Relaxed structures: CuAl3

In CuAl3, every Cu atom was replaced by Nb or Ag. Each began in the structure of CuAl3, and the atoms and the lattice relaxed within its symmetry.

AgAl3 (I4/mmm), relaxed in r2SCAN (our DFT code):
{"group": "I4/mmm", "cell": {"a": 4.044, "c": 8.085}, "sites": [["Ag", "2b", 0, 0, 0.5], ["Al", "2a", 0, 0, 0], ["Al", "4d", 0, 0.5, 0.25]]}

AgAl3 (I4/mmm), relaxed in LDA (SIESTA):
{"group": "I4/mmm", "cell": {"a": 4.005, "c": 8.005}, "sites": [["Ag", "2b", 0, 0, 0.5], ["Al", "2a", 0, 0, 0], ["Al", "4d", 0, 0.5, 0.25]]}

NbAl3 (I4/mmm), held on the lattice of CuAl3, relaxed in PBEsol (our DFT code):
{"group": "I4/mmm", "cell": {"a": 3.894, "c": 7.788}, "sites": [["Al", "2a", 0, 0, 0], ["Al", "4d", 0, 0.5, 0.25], ["Nb", "2b", 0, 0, 0.5]]}

NbAl3 (I4/mmm), held on the lattice of CuAl3, relaxed in LDA (SIESTA):
{"group": "I4/mmm", "cell": {"a": 3.858, "c": 7.721}, "sites": [["Al", "2a", 0, 0, 0], ["Al", "4d", 0, 0.5, 0.25], ["Nb", "2b", 0, 0, 0.5]]}
